Relaxed structures: Cs3AuGe4

Films of Cs3AuGe4 with (100) faces were cut to different thicknesses. Each has the bulk's composition, and bare surfaces. The in-plane lattice was held at the bulk's, and all atoms relaxed.

Cs3AuGe4 (Pmmn), relaxed in HSE06:
{"group": "Pmmn", "origin": 2, "cell": {"a": 7.293, "b": 13.257, "c": 6.186}, "sites": [["Au", "2b", 0.25, 0.75, 0.1965], ["Cs", "2a", 0.25, 0.25, 0.9327], ["Cs", "4e", 0.25, 0.0148, 0.3419], ["Ge", "4e", 0.25, 0.6469, 0.8323], ["Ge", "4f", 0.0634, 0.75, 0.5633]]}

The (100) surface of Cs3AuGe4 (Pmmn), 7.1 Å film, relaxed in HSE06:
16
Lattice="13.2614 0 0 0 6.1863 0 0 0 19.2824" pbc="T T F"
Ge 0 2.561 7.136
Cs 6.631 0.455 7.541
Cs 3.239 4.021 7.624
Cs 10.023 4.021 7.624
Ge 1.366 0.944 8.512
Ge 11.895 0.944 8.512
Au 0 4.856 8.5
Ge 6.631 3.586 9.389
Ge 0 2.6 9.894
Au 6.631 1.331 10.782
Ge 5.265 5.243 10.77
Ge 7.997 5.243 10.77
Cs 3.392 2.165 11.658
Cs 9.869 2.165 11.658
Cs 0 5.731 11.741
Ge 6.631 3.626 12.147

The (100) surface of Cs3AuGe4 (Pmmn), 7.1 Å film, relaxed in PBEsol:
16
Lattice="12.9561 0 0 0 6.1046 0 0 0 19.2824" pbc="T T F"
Ge 0 2.507 7.147
Cs 6.478 0.463 7.57
Cs 3.185 3.943 7.641
Cs 9.771 3.943 7.641
Ge 1.373 0.892 8.528
Ge 11.583 0.892 8.528
Au 0 4.764 8.52
Ge 6.478 3.559 9.379
Ge 0 2.545 9.904
Au 6.478 1.341 10.762
Ge 5.105 5.212 10.755
Ge 7.851 5.212 10.755
Cs 3.293 2.161 11.641
Cs 9.663 2.161 11.641
Cs 0 5.641 11.712
Ge 6.478 3.597 12.135

The (100) surface of Cs3AuGe4 (Pmmn), 7.1 Å film, relaxed in r2SCAN:
16
Lattice="13.1524 0 0 0 6.1609 0 0 0 19.2824" pbc="T T F"
Ge 0 2.554 7.099
Cs 6.576 0.455 7.566
Cs 3.239 4.01 7.621
Cs 9.914 4.01 7.621
Ge 1.366 0.94 8.478
Ge 11.786 0.94 8.478
Au 0 4.839 8.474
Ge 6.576 3.565 9.433
Ge 0 2.596 9.85
Au 6.576 1.322 10.808
Ge 5.21 5.221 10.805
Ge 7.942 5.221 10.805
Cs 3.337 2.15 11.661
Cs 9.815 2.15 11.661
Cs 0 5.706 11.716
Ge 6.576 3.607 12.184

The (100) surface of Cs3AuGe4 (Pmmn), 10.7 Å film, relaxed in HSE06:
24
Lattice="13.2614 0 0 0 6.1863 0 0 0 22.8368" pbc="T T F"
Ge 0 2.564 6.424
Cs 3.178 3.956 7.16
Cs 10.083 3.956 7.16
Ge 1.358 0.96 7.849
Ge 11.904 0.96 7.849
Au 0 4.892 7.87
Cs 6.631 0.451 8.147
Ge 0 2.645 9.2
Ge 6.631 3.649 10.06
Au 6.631 1.388 11.418
Cs 2.995 2.296 11.418
Cs 10.267 2.296 11.418
Ge 5.245 5.302 11.418
Ge 8.016 5.302 11.418
Cs 0 5.765 11.418
Ge 6.631 3.649 12.777
Ge 0 2.645 13.637
Cs 6.631 0.451 14.69
Ge 1.358 0.96 14.988
Ge 11.904 0.96 14.988
Au 0 4.892 14.966
Cs 3.178 3.956 15.676
Cs 10.083 3.956 15.676
Ge 0 2.564 16.413

The (100) surface of Cs3AuGe4 (Pmmn), 10.7 Å film, relaxed in PBEsol:
24
Lattice="12.9561 0 0 0 6.1046 0 0 0 22.8368" pbc="T T F"
Ge 0 2.555 6.517
Cs 3.162 3.893 7.365
Cs 9.794 3.893 7.365
Ge 1.358 0.94 7.939
Ge 11.598 0.94 7.939
Au 0 4.822 7.943
Cs 6.478 0.45 8.185
Ge 0 2.616 9.3
Ge 6.478 3.596 10.059
Au 6.478 1.369 11.418
Cs 2.937 2.258 11.418
Cs 10.019 2.258 11.418
Ge 5.087 5.247 11.418
Ge 7.869 5.247 11.418
Cs 0 5.7 11.418
Ge 6.478 3.596 12.778
Ge 0 2.616 13.537
Cs 6.478 0.45 14.652
Ge 1.358 0.94 14.897
Ge 11.598 0.94 14.897
Au 0 4.822 14.894
Cs 3.162 3.893 15.472
Cs 9.794 3.893 15.472
Ge 0 2.555 16.32

The (100) surface of Cs3AuGe4 (Pmmn), 10.7 Å film, relaxed in r2SCAN:
24
Lattice="13.1524 0 0 0 6.1609 0 0 0 22.8368" pbc="T T F"
Ge 0 2.567 6.444
Cs 3.206 3.947 7.277
Cs 9.946 3.947 7.277
Ge 1.356 0.957 7.865
Ge 11.796 0.957 7.865
Au 0 4.873 7.878
Cs 6.576 0.459 8.129
Ge 0 2.639 9.212
Ge 6.576 3.625 10.063
Au 6.576 1.371 11.418
Cs 2.968 2.265 11.418
Cs 10.184 2.265 11.418
Ge 5.191 5.278 11.418
Ge 7.961 5.278 11.418
Cs 0 5.733 11.418
Ge 6.576 3.625 12.774
Ge 0 2.639 13.625
Cs 6.576 0.459 14.707
Ge 1.356 0.957 14.972
Ge 11.796 0.957 14.972
Au 0 4.873 14.959
Cs 3.206 3.947 15.56
Cs 9.946 3.947 15.56
Ge 0 2.567 16.393

The (100) surface of Cs3AuGe4 (Pmmn), 14.2 Å film, relaxed in HSE06:
32
Lattice="13.2614 0 0 0 6.1863 0 0 0 26.3913" pbc="T T F"
Ge 0 2.585 6.583
Cs 3.217 3.976 7.335
Cs 10.044 3.976 7.335
Cs 6.631 0.407 7.918
Ge 1.357 0.968 7.988
Ge 11.904 0.968 7.988
Au 0 4.896 8.022
Ge 0 2.642 9.352
Ge 6.631 3.546 9.786
Au 6.631 1.271 11.205
Ge 5.256 5.196 11.171
Ge 8.005 5.196 11.171
Cs 3.092 2.164 11.347
Cs 10.169 2.164 11.347
Cs 0 5.756 11.517
Ge 6.631 3.531 12.513
Ge 0 2.655 13.878
Cs 6.631 0.43 14.874
Cs 3.538 4.022 15.045
Cs 9.723 4.022 15.045
Ge 1.375 0.991 15.221
Ge 11.887 0.991 15.221
Au 0 4.915 15.186
Ge 0 2.64 16.605
Ge 6.631 3.544 17.039
Au 6.631 1.29 18.37
Ge 5.274 5.218 18.404
Ge 7.988 5.218 18.404
Cs 0 5.779 18.473
Cs 3.413 2.21 19.056
Cs 9.848 2.21 19.056
Ge 6.631 3.602 19.808

The (100) surface of Cs3AuGe4 (Pmmn), 14.2 Å film, relaxed in PBEsol:
32
Lattice="12.9561 0 0 0 6.1046 0 0 0 26.3913" pbc="T T F"
Ge 0 2.562 6.708
Cs 3.19 3.906 7.527
Cs 9.766 3.906 7.527
Cs 6.478 0.391 8.022
Ge 1.36 0.938 8.112
Ge 11.596 0.938 8.112
Au 0 4.822 8.131
Ge 0 2.608 9.478
Ge 6.478 3.485 9.854
Ge 5.1 5.132 11.238
Ge 7.856 5.132 11.238
Au 6.478 1.251 11.259
Cs 3.017 2.132 11.428
Cs 9.939 2.132 11.428
Cs 0 5.697 11.56
Ge 6.478 3.472 12.588
Ge 0 2.633 13.803
Cs 6.478 0.408 14.831
Cs 3.461 3.973 14.963
Cs 9.495 3.973 14.963
Au 0 4.854 15.132
Ge 1.378 0.972 15.154
Ge 11.578 0.972 15.154
Ge 0 2.62 16.538
Ge 6.478 3.497 16.913
Au 6.478 1.282 18.26
Ge 5.118 5.166 18.28
Ge 7.838 5.166 18.28
Cs 0 5.714 18.369
Cs 3.288 2.199 18.864
Cs 9.668 2.199 18.864
Ge 6.478 3.542 19.683

The (100) surface of Cs3AuGe4 (Pmmn), 14.2 Å film, relaxed in r2SCAN:
32
Lattice="13.1524 0 0 0 6.1609 0 0 0 26.3913" pbc="T T F"
Ge 0 2.576 6.607
Cs 3.234 3.963 7.412
Cs 9.919 3.963 7.412
Cs 6.576 0.414 7.912
Ge 1.357 0.957 8.011
Ge 11.796 0.957 8.011
Au 0 4.872 8.04
Ge 0 2.631 9.366
Ge 6.576 3.53 9.802
Au 6.576 1.264 11.206
Ge 5.201 5.177 11.182
Ge 7.951 5.177 11.182
Cs 3.054 2.147 11.386
Cs 10.098 2.147 11.386
Cs 0 5.727 11.53
Ge 6.576 3.513 12.521
Ge 0 2.648 13.871
Cs 6.576 0.434 14.862
Cs 3.522 4.014 15.005
Cs 9.63 4.014 15.005
Ge 1.375 0.984 15.21
Ge 11.778 0.984 15.21
Au 0 4.897 15.185
Ge 0 2.631 16.589
Ge 6.576 3.53 17.025
Au 6.576 1.289 18.351
Ge 5.22 5.204 18.381
Ge 7.933 5.204 18.381
Cs 0 5.747 18.479
Cs 3.343 2.198 18.98
Cs 9.81 2.198 18.98
Ge 6.576 3.585 19.785

The (100) surface of Cs3AuGe4 (Pmmn), 17.8 Å film, relaxed in HSE06:
40
Lattice="13.2614 0 0 0 6.1863 0 0 0 29.9458" pbc="T T F"
Ge 0 2.577 6.366
Cs 3.197 3.967 7.109
Cs 10.064 3.967 7.109
Ge 1.357 0.968 7.783
Ge 11.904 0.968 7.783
Au 0 4.899 7.809
Cs 6.631 0.41 8.056
Ge 0 2.65 9.139
Ge 6.631 3.568 9.923
Cs 3.056 2.201 11.229
Cs 10.205 2.201 11.229
Ge 5.253 5.221 11.301
Ge 8.008 5.221 11.301
Cs 0 5.772 11.337
Au 6.631 1.294 11.351
Ge 6.631 3.556 12.641
Ge 0 2.706 13.608
Cs 6.631 0.44 14.973
Ge 1.365 1.042 14.973
Ge 11.897 1.042 14.973
Cs 3.468 4.059 14.973
Cs 9.793 4.059 14.973
Au 0 4.974 14.973
Ge 0 2.706 16.337
Ge 6.631 3.556 17.304
Au 6.631 1.294 18.595
Ge 5.253 5.221 18.645
Ge 8.008 5.221 18.645
Cs 0 5.772 18.609
Cs 3.056 2.201 18.717
Cs 10.205 2.201 18.717
Ge 6.631 3.568 20.023
Ge 0 2.65 20.807
Cs 6.631 0.41 21.89
Au 0 4.899 22.137
Ge 1.357 0.968 22.163
Ge 11.904 0.968 22.163
Cs 3.197 3.967 22.836
Cs 10.064 3.967 22.836
Ge 0 2.577 23.58

The (100) surface of Cs3AuGe4 (Pmmn), 17.8 Å film, relaxed in PBEsol:
40
Lattice="12.9561 0 0 0 6.1046 0 0 0 29.9458" pbc="T T F"
Ge 0 2.561 6.556
Cs 3.178 3.899 7.395
Cs 9.778 3.899 7.395
Ge 1.358 0.942 7.971
Ge 11.598 0.942 7.971
Au 0 4.824 7.981
Cs 6.478 0.412 8.177
Ge 0 2.616 9.334
Ge 6.478 3.522 10.01
Au 6.478 1.285 11.426
Cs 2.985 2.177 11.357
Cs 9.971 2.177 11.357
Ge 5.095 5.172 11.389
Ge 7.861 5.172 11.389
Cs 0 5.711 11.435
Ge 6.478 3.51 12.733
Ge 0 2.672 13.604
Cs 6.478 0.423 14.973
Ge 1.368 1.012 14.973
Ge 11.588 1.012 14.973
Cs 3.408 3.997 14.973
Cs 9.548 3.997 14.973
Au 0 4.899 14.973
Ge 0 2.672 16.342
Ge 6.478 3.51 17.213
Au 6.478 1.285 18.52
Cs 0 5.711 18.511
Cs 2.985 2.177 18.589
Cs 9.971 2.177 18.589
Ge 5.095 5.172 18.557
Ge 7.861 5.172 18.557
Ge 6.478 3.522 19.936
Ge 0 2.616 20.612
Cs 6.478 0.412 21.769
Ge 1.358 0.942 21.975
Ge 11.598 0.942 21.975
Au 0 4.824 21.965
Cs 3.178 3.899 22.551
Cs 9.778 3.899 22.551
Ge 0 2.561 23.39

The (100) surface of Cs3AuGe4 (Pmmn), 17.8 Å film, relaxed in r2SCAN:
40
Lattice="13.1524 0 0 0 6.1609 0 0 0 29.9458" pbc="T T F"
Ge 0 2.576 6.408
Cs 3.223 3.956 7.238
Cs 9.929 3.956 7.238
Ge 1.356 0.962 7.821
Ge 11.797 0.962 7.821
Au 0 4.877 7.839
Cs 6.576 0.423 8.042
Ge 0 2.641 9.172
Ge 6.576 3.555 9.932
Au 6.576 1.288 11.348
Cs 3.022 2.185 11.275
Cs 10.131 2.185 11.275
Ge 5.199 5.205 11.307
Ge 7.954 5.205 11.307
Cs 0 5.742 11.354
Ge 6.576 3.54 12.642
Ge 0 2.689 13.613
Cs 6.576 0.445 14.973
Ge 1.365 1.026 14.973
Ge 11.787 1.026 14.973
Cs 3.463 4.041 14.973
Cs 9.689 4.041 14.973
Au 0 4.947 14.973
Ge 0 2.689 16.332
Ge 6.576 3.54 17.303
Au 6.576 1.288 18.598
Ge 5.199 5.205 18.639
Ge 7.954 5.205 18.639
Cs 0 5.742 18.592
Cs 3.022 2.185 18.67
Cs 10.131 2.185 18.67
Ge 6.576 3.555 20.014
Ge 0 2.641 20.774
Cs 6.576 0.423 21.904
Ge 1.356 0.962 22.124
Ge 11.797 0.962 22.124
Au 0 4.877 22.107
Cs 3.223 3.956 22.707
Cs 9.929 3.956 22.707
Ge 0 2.576 23.538
